Trigonal Sr2GeTe3 from first principles

Sr2GeTe3 was derived from Pb2GeSe3 (P-3m1; itself made from PbSe by substitution) by rearranging the Ge and Pb atoms into a pattern of space group P3m1, then replacing Se by Te, then replacing Pb by Sr.

VASP relaxed the cell in PBEsol, with PBE PAW potentials (Ge_d, Sr_sv, Te), a 520 eV cutoff, Gaussian smearing of 0.02 eV. That geometry also served for the hybrid HSE06@PBE (GPAW). A copy was also relaxed with the machine-learned potential SevenNet-0.

Computing times, on virtual CPUs of a shared server
Method | k-points | One run
PBEsol (VASP) | 6×6×1 | not given
TPSS (VASP) | 6×6×1 | not given
HSE06@PBE (GPAW) | 4×4×1 | 74 s on 4 CPUs
SevenNet-0 | n/a | under 1 s on 1 CPU
One run is the wall time to compute the 12-atom cell from scratch, at fixed geometry with those k-points, plus any analysis of its bands, orbitals and charges, which differs between methods.

A machine-learned potential finds that this structure, once disturbed, distorts and gains at least 8 meV per atom. Spin-orbit coupling is left out of the properties listed below, though the crystal holds Te.

Band gap (eV): PBEsol gives 0.90, HSE06@PBE gives 1.42
Formation energy (eV/atom): PBEsol gives −1.129, SevenNet-0 gives −1.155
Volume per atom (Å³): PBEsol gives 32.63, SevenNet-0 gives 33.98
Bulk modulus (GPa): SevenNet-0 gives 32
Harmonic-mean electron mass (m_e): PBEsol gives 0.196

In PBEsol the gap is nearly direct; the valence edge is mainly Te p; the conduction edge is mainly Ge p and Te s.

At 0 K, SevenNet-0 finds it unstable, with imaginary vibration at the zone centre (down to 82i cm⁻¹).

data_Sr2GeTe3
_symmetry_space_group_name_H-M 'P-3m1'
_symmetry_Int_Tables_number 164
_cell_length_a 4.504
_cell_length_b 4.504
_cell_length_c 22.28
_cell_angle_alpha 90
_cell_angle_beta 90
_cell_angle_gamma 120
loop_
_atom_site_label
_atom_site_fract_x
_atom_site_fract_y
_atom_site_fract_z
Ge1 0.3333 0.6667 0.0712
Sr1 0.6667 0.3333 0.4114
Te1 0 0 0
Te2 0 0 0.5
Te3 0.6667 0.3333 0.1431
Te4 0.3333 0.6667 0.3227
Sr2 0 0 0.2341

Sr has 6 Te at 3.26 to 3.30 Å; Ge has 6 Te at 3.05 Å.